Relaxed structures: ZrB2

Biaxial strain was applied to ZrB2 in the (11-20) plane. Positive strain is tensile. The atoms and the rest of the lattice relaxed, so that the only stress is the imposed one.

ZrB2 (P6/mmm), -0.8% biaxial strain in the (11-20) plane, relaxed in PBEsol (our DFT code):
{"group": "Cmmm", "cell": {"a": 3.164, "b": 5.421, "c": 3.478}, "sites": [["B", "4j", 0, 0.3334, 0.5], ["Zr", "2a", 0, 0, 0]]}

ZrB2 (P6/mmm), -0.8% biaxial strain in the (11-20) plane, relaxed in PBE (GPAW):
{"group": "Cmmm", "cell": {"a": 3.176, "b": 5.443, "c": 3.506}, "sites": [["B", "4j", 0, 0.3335, 0.5], ["Zr", "2a", 0, 0, 0]]}

ZrB2 (P6/mmm), -0.8% biaxial strain in the (11-20) plane, relaxed in r2SCAN (our DFT code):
{"group": "Cmmm", "cell": {"a": 3.176, "b": 5.443, "c": 3.522}, "sites": [["B", "4j", 0, 0.3335, 0.5], ["Zr", "2a", 0, 0, 0]]}

ZrB2 (P6/mmm), -1.6% biaxial strain in the (11-20) plane, relaxed in PBEsol (our DFT code):
{"group": "Cmmm", "cell": {"a": 3.172, "b": 5.378, "c": 3.45}, "sites": [["B", "4j", 0, 0.3335, 0.5], ["Zr", "2a", 0, 0, 0]]}

ZrB2 (P6/mmm), -1.6% biaxial strain in the (11-20) plane, relaxed in PBE (GPAW):
{"group": "Cmmm", "cell": {"a": 3.185, "b": 5.399, "c": 3.478}, "sites": [["B", "4j", 0, 0.3336, 0.5], ["Zr", "2a", 0, 0, 0]]}

ZrB2 (P6/mmm), -1.6% biaxial strain in the (11-20) plane, relaxed in r2SCAN (our DFT code):
{"group": "Cmmm", "cell": {"a": 3.184, "b": 5.399, "c": 3.494}, "sites": [["B", "4j", 0, 0.3337, 0.5], ["Zr", "2a", 0, 0, 0]]}

ZrB2 (P6/mmm), -2.4% biaxial strain in the (11-20) plane, relaxed in PBEsol (our DFT code):
{"group": "Cmmm", "cell": {"a": 3.181, "b": 5.334, "c": 3.422}, "sites": [["B", "4j", 0, 0.3336, 0.5], ["Zr", "2a", 0, 0, 0]]}

ZrB2 (P6/mmm), -2.4% biaxial strain in the (11-20) plane, relaxed in PBE (GPAW):
{"group": "Cmmm", "cell": {"a": 3.194, "b": 5.356, "c": 3.45}, "sites": [["B", "4j", 0, 0.3337, 0.5], ["Zr", "2a", 0, 0, 0]]}

ZrB2 (P6/mmm), -2.4% biaxial strain in the (11-20) plane, relaxed in r2SCAN (our DFT code):
{"group": "Cmmm", "cell": {"a": 3.192, "b": 5.355, "c": 3.466}, "sites": [["B", "4j", 0, 0.3338, 0.5], ["Zr", "2a", 0, 0, 0]]}

ZrB2 (P6/mmm), -2.4% biaxial strain in the (11-20) plane, other dimensions held, relaxed in PBEsol (our DFT code):
{"group": "Cmmm", "cell": {"a": 3.155, "b": 5.334, "c": 3.422}, "sites": [["B", "4j", 0, 0.3335, 0.5], ["Zr", "2a", 0, 0, 0]]}

ZrB2 (P6/mmm), -2.4% biaxial strain in the (11-20) plane, other dimensions held, relaxed in PBE (GPAW):
{"group": "Cmmm", "cell": {"a": 3.168, "b": 5.356, "c": 3.45}, "sites": [["B", "4j", 0, 0.3335, 0.5], ["Zr", "2a", 0, 0, 0]]}

ZrB2 (P6/mmm), -2.4% biaxial strain in the (11-20) plane, other dimensions held, relaxed in r2SCAN (our DFT code):
{"group": "Cmmm", "cell": {"a": 3.168, "b": 5.355, "c": 3.466}, "sites": [["B", "4j", 0, 0.3336, 0.5], ["Zr", "2a", 0, 0, 0]]}
